Relaxed structures: CH3BrClF

In CH3BrClF, every C atom was replaced by Si, Ge or Sn. Each began in the structure of CH3BrClF, and the atoms and the lattice relaxed within its symmetry.

CH3BrClF (Pnma), relaxed in r2SCAN+D3(BJ):
{"group": "Pnma", "cell": {"a": 9.234, "b": 6.376, "c": 6.764}, "sites": [["Br", "4c", 0.0977, 0.25, 0.4148], ["C", "4c", 0.1892, 0.25, 0.8913], ["Cl", "4c", 0.2039, 0.75, 0.1686], ["F", "4c", 0.0534, 0.75, 0.7723], ["H", "4c", 0.2341, 0.75, 0.513], ["H", "8d", 0.1242, 0.1083, 0.8881]]}

CH3BrClF (Pnma), relaxed in rVV10:
{"group": "Pnma", "cell": {"a": 9.26, "b": 6.331, "c": 6.737}, "sites": [["Br", "4c", 0.095, 0.25, 0.4148], ["C", "4c", 0.1876, 0.25, 0.8965], ["Cl", "4c", 0.204, 0.75, 0.1706], ["F", "4c", 0.0619, 0.75, 0.7759], ["H", "4c", 0.2354, 0.75, 0.5196], ["H", "8d", 0.1226, 0.1062, 0.8923]]}

CH3BrClF (Pnma), relaxed in r2SCAN+rVV10:
{"group": "Pnma", "cell": {"a": 9.166, "b": 6.318, "c": 6.715}, "sites": [["Br", "4c", 0.0989, 0.25, 0.4154], ["C", "4c", 0.19, 0.25, 0.8934], ["Cl", "4c", 0.2014, 0.75, 0.1698], ["F", "4c", 0.0538, 0.75, 0.7732], ["H", "4c", 0.233, 0.75, 0.5167], ["H", "8d", 0.1244, 0.1068, 0.8895]]}

CH3BrClF (Pnma), relaxed in HSE06+D3(BJ):
{"group": "Pnma", "cell": {"a": 9.433, "b": 6.485, "c": 6.853}, "sites": [["Br", "4c", 0.0937, 0.25, 0.4111], ["C", "4c", 0.1888, 0.25, 0.8836], ["Cl", "4c", 0.2095, 0.75, 0.1639], ["F", "4c", 0.0515, 0.75, 0.7685], ["H", "4c", 0.2358, 0.75, 0.5033], ["H", "8d", 0.1247, 0.1111, 0.883]]}

SiH3BrClF (Pnma), relaxed in r2SCAN+D3(BJ):
{"group": "Pnma", "cell": {"a": 9.612, "b": 6.867, "c": 7.713}, "sites": [["Br", "4c", 0.1544, 0.25, 0.5298], ["Cl", "4c", 0.1772, 0.75, 0.2138], ["F", "4c", 0.022, 0.25, 0.205], ["H", "4c", 0.2269, 0.75, 0.6257], ["H", "8d", 0.1074, 0.0728, 0.9446], ["Si", "4c", 0.1329, 0.25, 0.0472]]}

SiH3BrClF (Pnma), relaxed in rVV10:
{"group": "Pnma", "cell": {"a": 9.088, "b": 6.853, "c": 7.837}, "sites": [["Br", "4c", 0.1402, 0.25, 0.5484], ["Cl", "4c", 0.1691, 0.75, 0.2247], ["F", "4c", 0.0174, 0.25, 0.2154], ["H", "4c", 0.2132, 0.75, 0.6405], ["H", "8d", 0.1123, 0.0711, 0.9591], ["Si", "4c", 0.139, 0.25, 0.0599]]}

SiH3BrClF (Pnma), relaxed in r2SCAN+rVV10:
{"group": "Pnma", "cell": {"a": 9.549, "b": 6.772, "c": 7.673}, "sites": [["Br", "4c", 0.1529, 0.25, 0.5296], ["Cl", "4c", 0.1764, 0.75, 0.2136], ["F", "4c", 0.0209, 0.25, 0.2041], ["H", "4c", 0.2257, 0.75, 0.6258], ["H", "8d", 0.108, 0.0702, 0.9424], ["Si", "4c", 0.1333, 0.25, 0.0458]]}

SiH3BrClF (Pnma), relaxed in HSE06+D3(BJ):
{"group": "Pnma", "cell": {"a": 9.696, "b": 6.963, "c": 7.821}, "sites": [["Br", "4c", 0.1569, 0.25, 0.532], ["Cl", "4c", 0.1811, 0.75, 0.2169], ["F", "4c", 0.0252, 0.25, 0.2064], ["H", "4c", 0.2272, 0.75, 0.6233], ["H", "8d", 0.1058, 0.075, 0.9483], ["Si", "4c", 0.1327, 0.25, 0.0487]]}

GeH3BrClF (Pnma), relaxed in r2SCAN+D3(BJ):
{"group": "Pnma", "cell": {"a": 10.348, "b": 6.809, "c": 7.801}, "sites": [["Br", "4c", 0.1661, 0.25, 0.4435], ["Cl", "4c", 0.2005, 0.75, 0.1593], ["F", "4c", 0.0374, 0.25, 0.1778], ["Ge", "4c", 0.1321, 0.25, 0.9839], ["H", "4c", 0.2309, 0.75, 0.553], ["H", "8d", 0.0902, 0.0624, 0.8966]]}

GeH3BrClF (Pnma), relaxed in rVV10:
{"group": "Pnma", "cell": {"a": 10.115, "b": 6.726, "c": 7.741}, "sites": [["Br", "4c", 0.1592, 0.25, 0.4461], ["Cl", "4c", 0.1991, 0.75, 0.1681], ["F", "4c", 0.0309, 0.25, 0.1852], ["Ge", "4c", 0.1346, 0.25, 0.9852], ["H", "4c", 0.2261, 0.75, 0.5634], ["H", "8d", 0.0899, 0.0569, 0.8991]]}

GeH3BrClF (Pnma), relaxed in r2SCAN+rVV10:
{"group": "Pnma", "cell": {"a": 10.252, "b": 6.733, "c": 7.726}, "sites": [["Br", "4c", 0.1653, 0.25, 0.4447], ["Cl", "4c", 0.1981, 0.75, 0.1609], ["F", "4c", 0.0355, 0.25, 0.1782], ["Ge", "4c", 0.1327, 0.25, 0.9833], ["H", "4c", 0.2296, 0.75, 0.5558], ["H", "8d", 0.0909, 0.06, 0.8947]]}

GeH3BrClF (Pnma), relaxed in HSE06+D3(BJ):
{"group": "Pnma", "cell": {"a": 10.33, "b": 6.893, "c": 7.89}, "sites": [["Br", "4c", 0.164, 0.25, 0.4486], ["Cl", "4c", 0.2046, 0.75, 0.1604], ["F", "4c", 0.0372, 0.25, 0.1775], ["Ge", "4c", 0.1307, 0.25, 0.9862], ["H", "4c", 0.2309, 0.75, 0.5522], ["H", "8d", 0.0891, 0.0645, 0.8988]]}

SnH3BrClF (Pnma), relaxed in rVV10:
{"group": "Pnma", "cell": {"a": 10.403, "b": 6.936, "c": 7.831}, "sites": [["Br", "4c", 0.1601, 0.25, 0.4321], ["Cl", "4c", 0.1979, 0.75, 0.1546], ["F", "4c", 0.0371, 0.25, 0.194], ["H", "4c", 0.2074, 0.75, 0.5616], ["H", "8d", 0.0862, 0.0388, 0.8827], ["Sn", "4c", 0.1446, 0.25, 0.9645]]}

SnH3BrClF (Pnma), relaxed in r2SCAN+rVV10:
{"group": "Pnma", "cell": {"a": 10.565, "b": 6.957, "c": 7.855}, "sites": [["Br", "4c", 0.1675, 0.25, 0.4032], ["Cl", "4c", 0.202, 0.75, 0.1249], ["F", "4c", 0.0465, 0.25, 0.1643], ["H", "4c", 0.2111, 0.75, 0.5209], ["H", "8d", 0.0829, 0.0419, 0.8563], ["Sn", "4c", 0.1406, 0.25, 0.9368]]}

SnH3BrClF (Pnma), relaxed in HSE06+D3(BJ):
{"group": "Pnma", "cell": {"a": 10.593, "b": 7.069, "c": 8.013}, "sites": [["Br", "4c", 0.167, 0.25, 0.4091], ["Cl", "4c", 0.2081, 0.75, 0.1256], ["F", "4c", 0.0484, 0.25, 0.166], ["H", "4c", 0.2116, 0.75, 0.5168], ["H", "8d", 0.0817, 0.0458, 0.8631], ["Sn", "4c", 0.138, 0.25, 0.9436]]}
